Relaxed structures: CsFe2As2

Films of CsFe2As2 with (101) faces were cut to different thicknesses. Each has the bulk's composition, and bare surfaces. Indices refer to the conventional cell of the ordered crystal (I4/mmm). The in-plane lattice was held at the bulk's, and all atoms relaxed.

CsFe2As2 (I4/mmm), spin-polarized, relaxed in PBEsol (VASP):
{"group": "I4/mmm", "cell": {"a": 3.71, "c": 15.166}, "sites": [["As", "4e", 0, 0, 0.341], ["Cs", "2a", 0, 0, 0], ["Fe", "4d", 0, 0.5, 0.25]]}

The (101) surface of CsFe2As2 (I4/mmm), 3.6 Å film, spin-polarized, relaxed in PBEsol (VASP):
5
Lattice="3.7101 0 0 -1.855 7.8065 0 0 0 15.458" pbc="T T F"
As 1.855 1.901 6.381
Fe 0 3.112 6.992
Cs 1.855 6.925 7.729
Fe 1.855 2.931 8.466
As 0 4.143 9.077

The (101) surface of CsFe2As2 (I4/mmm), 7.2 Å film, spin-polarized, relaxed in PBEsol (VASP):
10
Lattice="3.7101 0 0 -1.855 7.8065 0 0 0 19.0618" pbc="T T F"
As 1.855 2.091 6.487
Fe 0 3.166 7.203
Cs 1.855 6.944 7.317
Fe 1.855 2.902 8.721
As 0 4.283 9.22
As 1.855 0.878 9.842
Fe 0 2.259 10.341
Cs 1.855 6.024 11.745
Fe 1.855 1.996 11.858
As 0 3.071 12.575

The (101) surface of CsFe2As2 (I4/mmm), 10.8 Å film, spin-polarized, relaxed in PBEsol (VASP):
15
Lattice="3.7101 0 0 -1.855 7.8065 0 0 0 22.6657" pbc="T T F"
As 1.855 1.997 6.381
Fe 0 3.104 7.033
Cs 1.855 7.023 7.458
Fe 1.855 2.839 8.596
As 0 4.228 9.037
As 1.855 1.062 10.101
Fe 0 2.397 10.406
Cs 1.855 6.043 11.333
Fe 1.855 1.883 12.259
As 0 3.218 12.564
As 1.855 0.052 13.629
Fe 0 1.441 14.07
Cs 1.855 5.063 15.208
Fe 1.855 1.175 15.632
As 0 2.283 16.284
